Relaxed structures: TiWNi2Si2

Films of TiWNi2Si2 with (010) faces were cut to different thicknesses. Each has the bulk's composition, and bare surfaces. Indices refer to the conventional cell of the ordered crystal (P21/m). The in-plane lattice was held at the bulk's, and all atoms relaxed.

The (010) surface of TiWNi2Si2 (P21/m), 3.6 Å film, relaxed in r2SCAN:
12
Lattice="6.9257 -0.0022 0 -0.1235 6.081 0 0 0 14.8088" pbc="T T F"
Si 6.521 1.758 6.22
Ni 4.004 1.201 6.304
Ni 6.535 4.065 6.326
Si 3.596 4.92 6.369
Ti 1.891 2.953 6.942
W 1.335 0.026 7.074
W 5.468 6.053 7.735
Ti 4.911 3.126 7.867
Si 3.206 1.158 8.44
Ni 0.267 2.014 8.482
Ni 2.798 4.877 8.504
Si 0.281 4.321 8.589

The (010) surface of TiWNi2Si2 (P21/m), 3.6 Å film, relaxed in PBEsol:
12
Lattice="6.9062 -0.0004 0 -0.1216 6.0523 0 0 0 14.8088" pbc="T T F"
Si 6.495 1.771 6.227
Ni 3.997 1.261 6.332
Ni 6.472 4.065 6.331
Si 3.629 4.92 6.369
Ti 1.894 2.946 6.901
W 1.313 0.016 7.06
W 5.472 6.036 7.749
Ti 4.89 3.106 7.908
Si 3.155 1.132 8.439
Ni 0.312 1.987 8.478
Ni 2.787 4.791 8.477
Si 0.29 4.281 8.582

The (010) surface of TiWNi2Si2 (P21/m), 5.4 Å film, relaxed in r2SCAN:
18
Lattice="6.9257 -0.0022 0 -0.1235 6.081 0 0 0 16.6176" pbc="T T F"
Si 6.395 1.51 6.292
Si 3.949 4.99 6.313
Ni 4.042 1.198 6.468
Ti 1.897 3.106 6.545
Ni 6.065 3.848 6.465
W 1.348 6.058 6.722
Si 2.762 1.351 8.309
Ni 0.476 2.079 8.309
Ti 4.804 3.006 8.309
Si 0.443 4.362 8.309
Ni 2.95 4.898 8.309
W 5.552 6.065 8.309
W 1.348 6.058 9.896
Ni 4.042 1.198 10.15
Ti 1.897 3.106 10.073
Ni 6.065 3.848 10.152
Si 6.395 1.51 10.326
Si 3.949 4.99 10.305

The (010) surface of TiWNi2Si2 (P21/m), 5.4 Å film, relaxed in PBEsol:
18
Lattice="6.9062 -0.0004 0 -0.1216 6.0523 0 0 0 16.6176" pbc="T T F"
Si 6.373 1.497 6.293
Si 3.937 4.983 6.305
Ni 4.034 1.227 6.46
Ni 6.045 3.833 6.458
Ti 1.906 3.093 6.562
W 1.343 6.019 6.736
Si 2.766 1.346 8.309
Ni 0.468 2.043 8.309
Ti 4.788 2.993 8.309
Si 0.436 4.318 8.309
Ni 2.961 4.869 8.309
W 5.525 6.025 8.309
W 1.343 6.019 9.882
Ti 1.906 3.093 10.056
Ni 4.034 1.227 10.158
Ni 6.045 3.833 10.159
Si 6.373 1.497 10.325
Si 3.937 4.983 10.313

The (010) surface of TiWNi2Si2 (P21/m), 7.2 Å film, relaxed in r2SCAN:
24
Lattice="6.9257 -0.0022 0 -0.1235 6.081 0 0 0 18.4264" pbc="T T F"
Si 6.253 1.691 6.313
Ti 1.935 3.055 6.447
Si 4.021 4.719 6.381
Ni 6.313 4.009 6.525
Ni 3.907 0.884 6.666
W 1.257 0.139 6.794
Ti 4.714 2.923 8.142
W 5.649 6.005 8.215
Si 0.739 4.36 8.319
Ni 2.908 5.151 8.345
Si 2.593 1.425 8.381
Ni 0.425 2.131 8.362
Si 4.209 4.654 10.046
Ni 3.894 0.928 10.081
Si 6.063 1.719 10.107
Ni 6.377 3.948 10.064
W 1.153 0.074 10.211
Ti 2.089 3.155 10.285
W 5.545 5.94 11.632
Ni 2.895 5.195 11.761
Ni 0.489 2.07 11.901
Si 2.781 1.36 12.045
Ti 4.868 3.024 11.98
Si 0.549 4.388 12.114

The (010) surface of TiWNi2Si2 (P21/m), 7.2 Å film, relaxed in PBEsol:
24
Lattice="6.9062 -0.0004 0 -0.1216 6.0523 0 0 0 18.4264" pbc="T T F"
Si 6.21 1.671 6.315
Si 4.042 4.688 6.387
Ti 1.952 3.051 6.463
Ni 6.309 3.983 6.545
Ni 3.887 0.88 6.661
W 1.247 0.135 6.794
Ti 4.686 2.901 8.154
W 5.64 5.964 8.229
Si 0.758 4.333 8.329
Ni 2.916 5.131 8.337
Si 2.577 1.427 8.383
Ni 0.409 2.116 8.353
Si 4.208 4.625 10.043
Ni 3.869 0.921 10.089
Si 6.026 1.719 10.098
Ni 6.376 3.936 10.073
W 1.144 0.088 10.198
Ti 2.098 3.151 10.273
W 5.538 5.917 11.633
Ni 2.897 5.172 11.765
Ni 0.476 2.069 11.881
Si 2.743 1.364 12.04
Ti 4.833 3.001 11.964
Si 0.575 4.381 12.112
